Crystal record: Zr2V12Fe5 (R-3m)

The starting structure is that of Y2Mn5Co12 (R-3m), with Mn replaced by Fe, Y replaced by Zr, and Co replaced by V.

Method
VASP relaxed the atoms and the lattice in PBE, with PBE PAW potentials (V_pv, Fe_pv, Zr_sv), a 520 eV cutoff, Gaussian smearing of 0.1 eV and 4×4×4 k-points along the computed cell's own vectors. The spins are collinear and spin–orbit coupling is left out, so no moment has an orbital part. An atom's moment is the part within a sphere round it, so the atoms' moments needn't add up to the cell's. In a test, such moments on V to Ni lay typically 0.2 to 0.4 μB from measured ordered moments.

Computing times, on virtual CPUs of a shared Intel Xeon server
Method | k-points | Work | Runs | Total CPU time
PBE (VASP) | 4×4×4 | 1 cell of 19 atoms, relaxed | 6 | 3.9 h
A total includes any relaxation, mostly from another method's geometry, and further runs for band edges, spin states, other properties or references, whose cells and meshes can differ.

The PBE formation energy is against the pure elements, each relaxed by the same method, and has no fitted corrections. In a test on known compounds, such values lay typically 0.05 eV per atom from measured enthalpies, and over 0.18 in one case of ten.

Structure
The crystal is trigonal, R-3m (No. 166, hexagonal axes), with a = 8.618 Å, c = 12.486 Å. These and the sites are of the conventional cell, and the computed one has 19 atoms.

Element | Site | Position | Spin moment in PBE (μB)
V | 18f | 0, 0.3086, 0 | 0.10
V | 18h | 0.1613, 0.3226, 0.1743 | −0.13
Fe | 9d | 0, 1/2, 1/2 | 0.35
Fe | 6c | 0, 0, 0.0934 | 2.04
Zr | 6c | 0, 0, 0.3457 | −0.02

Results
Property | Method and value
Net spin moment of the 19-atom cell | PBE gives 4.74 μB
Formation energy | PBE gives 0.031 eV/atom
Volume | PBE gives 14.09 Å³ per atom

In PBE the state given has parallel spins, and no gap or one of under 0.1 eV. Its spins started with sizes of 2.5 μB on V and 3 μB on Fe. The crystal was first relaxed from a start with parallel spins, and two other patterns of signs were then tried at that geometry. Both ended with much the same moments as the first. An order that wasn't tried may lie lower. The relaxation kept the symmetry of the atoms and their starting spins. Any distortions of under 0.02 Å were then averaged out.

As the formation energy is positive, the crystal is unstable against its elements in this method.